Orthorhombic Ca2PdGa3 from first principles

This crystal was modelled from Sr2PdGa3 (P-6m2; itself a constructed crystal) by relaxing it anew from a structure of space group Fmmm, then replacing Sr by Ca.

Method
r2SCAN: meta-GGA DFT (VASP), gave the structure
PBEsol: plane-wave DFT (VASP), relaxed for itself
PET-OMat-S: machine-learned potential, relaxed for itself

Computing times, on virtual CPUs of a shared Intel Xeon server
Method | k-points | One run
r2SCAN (VASP) | 6×6×6 | not given
r2SCAN (GPAW) | 6×6×6 | 14 min on 8 CPUs
PBEsol (VASP) | 6×6×6 | not given
PET-OMat-S | n/a | under 1 s on 1 CPU
One run is the wall time to compute the 12-atom cell from scratch, at fixed geometry with those k-points, plus any analysis of its bands, orbitals and charges, which differs between methods.

The cell's proportions changed by 27% as it relaxed. A machine-learned potential finds that this structure, once disturbed, distorts and gains at least 48 meV per atom. The density of states is a broadened average over interpolated bands, and can be 20% or more from the value at the Fermi level itself.

Structure
The crystal is orthorhombic (Fmmm). Its primitive cell in POSCAR format:
Ca2PdGa3
1.0
0 3.6589 7.7646
4.4821 0 7.7646
4.4821 3.6589 0
Ga Ca Pd
6 4 2
Direct
0.3303 0.3303 0.6697
0.6697 0.6697 0.3303
0.1608 0.6697 0.8392
0.8392 0.3303 0.1608
0.6697 0.1608 0.3303
0.3303 0.8392 0.6697
0.25 0.25 0.25
0.75 0.75 0.75
0.2477 0.7523 0.2477
0.7523 0.2477 0.7523
0.1668 0.1668 0.8332
0.8332 0.8332 0.1668

Properties
Method | Formation energy (eV/atom) | Volume per atom (Å³) | Density of states within 0.4 eV of E_F (states/eV per atom)
r2SCAN | −0.639 | 21.22 | 0.47
PBEsol | −0.605 | 20.43 | 0.48
PET-OMat-S | −0.590 | 21.51 | n/a

It has no band gap in r2SCAN.

Stability
At 0 K, PET-OMat-S finds it unstable, with imaginary vibration at the zone centre (down to 73i cm⁻¹).